Relaxed structures: BiP6

A uniaxial stress strained BiP6 along [001]. Positive strain is tensile. The atoms and the rest of the lattice relaxed, so that the only stress is the imposed one.

BiP6 (C2/m), +0.5% uniaxial strain along [001], relaxed in PBEsol (GPAW):
{"group": "C2/m", "cell": {"a": 10.722, "b": 3.479, "c": 8.519, "beta": 125.66}, "sites": [["Bi", "2a", 0, 0, 0], ["P", "4i", 0.0695, 0.5, 0.3124], ["P", "4i", 0.1315, 0, 0.5597], ["P", "4i", 0.1698, 0.5, 0.767]]}

BiP6 (C2/m), +1% uniaxial strain along [001], relaxed in PBEsol (GPAW):
{"group": "C2/m", "cell": {"a": 10.725, "b": 3.472, "c": 8.561, "beta": 125.65}, "sites": [["Bi", "2a", 0, 0, 0], ["P", "4i", 0.0688, 0.5, 0.3122], ["P", "4i", 0.1311, 0, 0.5589], ["P", "4i", 0.1697, 0.5, 0.7656]]}

BiP6 (C2/m), +1.5% uniaxial strain along [001], relaxed in PBEsol (GPAW):
{"group": "C2/m", "cell": {"a": 10.719, "b": 3.464, "c": 8.604, "beta": 125.55}, "sites": [["Bi", "2a", 0, 0, 0], ["P", "4i", 0.0683, 0.5, 0.3122], ["P", "4i", 0.1308, 0, 0.558], ["P", "4i", 0.1695, 0.5, 0.764]]}

BiP6 (C2/m), +1.5% uniaxial strain along [001], other dimensions held, relaxed in PBEsol (GPAW):
{"group": "C2/m", "cell": {"a": 10.774, "b": 3.486, "c": 8.603, "beta": 126.06}, "sites": [["Bi", "2a", 0, 0, 0], ["P", "4i", 0.0669, 0.5, 0.3107], ["P", "4i", 0.1306, 0, 0.5585], ["P", "4i", 0.1697, 0.5, 0.7645]]}
